Relaxed structures: Rb

In pure Rb, every Rb atom was replaced by Na, K or In. Each began in the structure of Rb, and the atoms and the lattice relaxed within its symmetry.

Rb (Im-3m), relaxed in rev-vdW-DF2 (CP2K):
{"group": "Im-3m", "cell": {"a": 5.582}, "sites": [["Rb", "2a", 0, 0, 0]]}

K (Im-3m), relaxed in rev-vdW-DF2 (CP2K):
{"group": "Im-3m", "cell": {"a": 5.28}, "sites": [["K", "2a", 0, 0, 0]]}

In (Im-3m), relaxed in rev-vdW-DF2 (CP2K):
{"group": "Im-3m", "cell": {"a": 3.806}, "sites": [["In", "2a", 0, 0, 0]]}
